Relaxed structures: GaB5P3As3

A uniaxial stress strained GaB5P3As3 along [0001]. Positive strain is tensile. Indices refer to the conventional cell of the ordered crystal (P3m1). The atoms and the rest of the lattice relaxed, so that the only stress is the imposed one.

GaB5P3As3 (P3m1), relaxed in PBEsol (VASP):
{"group": "P3m1", "cell": {"a": 3.347, "c": 17.004}, "sites": [["As", "1a", 0, 0, 0.1504], ["As", "1a", 0, 0, 0.774], ["As", "1c", "2/3", "1/3", 0.936], ["B", "1a", 0, 0, 0.3444], ["B", "1a", 0, 0, 0.6506], ["B", "1c", "2/3", "1/3", 0.1918], ["B", "1c", "2/3", "1/3", 0.4977], ["B", "1c", "2/3", "1/3", 0.8149], ["Ga", "1a", 0, 0, 0.009], ["P", "1a", 0, 0, 0.461], ["P", "1c", "2/3", "1/3", 0.3078], ["P", "1c", "2/3", "1/3", 0.6145]]}

GaB5P3As3 (P3m1), +0.5% uniaxial strain along [0001], relaxed in PBEsol (VASP):
{"group": "P3m1", "cell": {"a": 3.345, "c": 17.082}, "sites": [["As", "1a", 0, 0, 0.1506], ["As", "1a", 0, 0, 0.7737], ["As", "1c", "2/3", "1/3", 0.9357], ["B", "1a", 0, 0, 0.3446], ["B", "1a", 0, 0, 0.6505], ["B", "1c", "2/3", "1/3", 0.1921], ["B", "1c", "2/3", "1/3", 0.4978], ["B", "1c", "2/3", "1/3", 0.8148], ["Ga", "1a", 0, 0, 0.0092], ["P", "1a", 0, 0, 0.4609], ["P", "1c", "2/3", "1/3", 0.3078], ["P", "1c", "2/3", "1/3", 0.6143]]}

GaB5P3As3 (P3m1), +1% uniaxial strain along [0001], relaxed in PBEsol (VASP):
{"group": "P3m1", "cell": {"a": 3.342, "c": 17.167}, "sites": [["As", "1a", 0, 0, 0.1509], ["As", "1a", 0, 0, 0.7734], ["As", "1c", "2/3", "1/3", 0.9353], ["B", "1a", 0, 0, 0.3448], ["B", "1a", 0, 0, 0.6504], ["B", "1c", "2/3", "1/3", 0.1925], ["B", "1c", "2/3", "1/3", 0.4979], ["B", "1c", "2/3", "1/3", 0.8145], ["Ga", "1a", 0, 0, 0.0094], ["P", "1a", 0, 0, 0.4609], ["P", "1c", "2/3", "1/3", 0.3079], ["P", "1c", "2/3", "1/3", 0.6141]]}

GaB5P3As3 (P3m1), +1.5% uniaxial strain along [0001], relaxed in PBEsol (VASP):
{"group": "P3m1", "cell": {"a": 3.338, "c": 17.252}, "sites": [["As", "1a", 0, 0, 0.1512], ["As", "1a", 0, 0, 0.773], ["As", "1c", "2/3", "1/3", 0.9349], ["B", "1a", 0, 0, 0.3451], ["B", "1a", 0, 0, 0.6503], ["B", "1c", "2/3", "1/3", 0.1929], ["B", "1c", "2/3", "1/3", 0.4979], ["B", "1c", "2/3", "1/3", 0.8142], ["Ga", "1a", 0, 0, 0.0096], ["P", "1a", 0, 0, 0.4609], ["P", "1c", "2/3", "1/3", 0.308], ["P", "1c", "2/3", "1/3", 0.6139]]}

GaB5P3As3 (P3m1), +1.5% uniaxial strain along [0001], other dimensions held, relaxed in PBEsol (VASP):
{"group": "P3m1", "cell": {"a": 3.348, "c": 17.252}, "sites": [["As", "1a", 0, 0, 0.151], ["As", "1a", 0, 0, 0.7733], ["As", "1c", "2/3", "1/3", 0.9352], ["B", "1a", 0, 0, 0.345], ["B", "1a", 0, 0, 0.6504], ["B", "1c", "2/3", "1/3", 0.1927], ["B", "1c", "2/3", "1/3", 0.4979], ["B", "1c", "2/3", "1/3", 0.8144], ["Ga", "1a", 0, 0, 0.0093], ["P", "1a", 0, 0, 0.4609], ["P", "1c", "2/3", "1/3", 0.3079], ["P", "1c", "2/3", "1/3", 0.6141]]}
